Relaxed structures: Al2PbGeI2

A second layer was laid on a sheet of Al2PbGeI2, in different stackings. The atoms and the in-plane lattice relaxed, and the threefold axis kept the layers from sliding.

A sheet of Al2PbGeI2, relaxed in PBE+D3(BJ) (VASP):
6
Lattice="-3.9969 0 0 1.9985 -3.4614 0 0 0 21.5445" pbc="T T F"
I 0 -2.308 6.455
Al 0 0 8.285
Ge -1.998 -1.154 9.587
Pb 0 -2.308 11.341
Al 0 0 13.313
I -1.998 -1.154 15.105

A sheet of Al2PbGeI2, two layers, parallel, I over Al, relaxed in PBE+D3(BJ) (VASP):
12
Lattice="-3.9985 0 0 1.9993 -3.4628 0 0 0 33.3483" pbc="T T F"
I 0 -2.309 6.335
Al 0 0 8.168
Ge -1.999 -1.154 9.467
Pb 0 -2.309 11.222
Al 0 0 13.195
I -1.999 -1.154 14.966
I 0 0 18.362
Al -1.999 -1.154 20.209
Ge 0 -2.309 21.478
Pb 0 0 23.227
Al -1.999 -1.154 25.2
I 0 -2.309 26.992

A sheet of Al2PbGeI2, two layers, parallel, I over I, relaxed in PBE+D3(BJ) (VASP):
12
Lattice="-3.9943 0 0 1.9971 -3.4592 0 0 0 34.0483" pbc="T T F"
I 0 -2.306 6.355
Al 0 0 8.188
Ge -1.997 -1.153 9.492
Pb 0 -2.306 11.252
Al 0 0 13.226
I -1.997 -1.153 15.006
I -1.997 -1.153 19.026
Al 0 -2.306 20.868
Ge 0 0 22.152
Pb -1.997 -1.153 23.906
Al 0 -2.306 25.879
I 0 0 27.671

A sheet of Al2PbGeI2, two layers, parallel, I over Pb, relaxed in PBE+D3(BJ) (VASP):
12
Lattice="-4.0002 0 0 2.0001 -3.4643 0 0 0 33.3483" pbc="T T F"
I 0 -2.31 6.335
Al 0 0 8.169
Ge -2 -1.155 9.465
Pb 0 -2.31 11.219
Al 0 0 13.19
I -2 -1.155 14.96
I 0 -2.31 18.368
Al 0 0 20.215
Ge -2 -1.155 21.483
Pb 0 -2.31 23.229
Al 0 0 25.198
I -2 -1.155 26.99

A sheet of Al2PbGeI2, two layers, turned 180°, I over Al, relaxed in PBE+D3(BJ) (VASP):
12
Lattice="-3.998 0 0 1.999 -3.4624 0 0 0 33.3483" pbc="T T F"
I 0 -2.308 6.331
Al 0 0 8.164
Ge -1.999 -1.154 9.465
Pb 0 -2.308 11.221
Al 0 0 13.192
I -1.999 -1.154 14.964
I 0 0 18.365
Al 0 -2.308 20.211
Ge -1.999 -1.154 21.481
Pb 0 0 23.231
Al 0 -2.308 25.203
I -1.999 -1.154 26.995
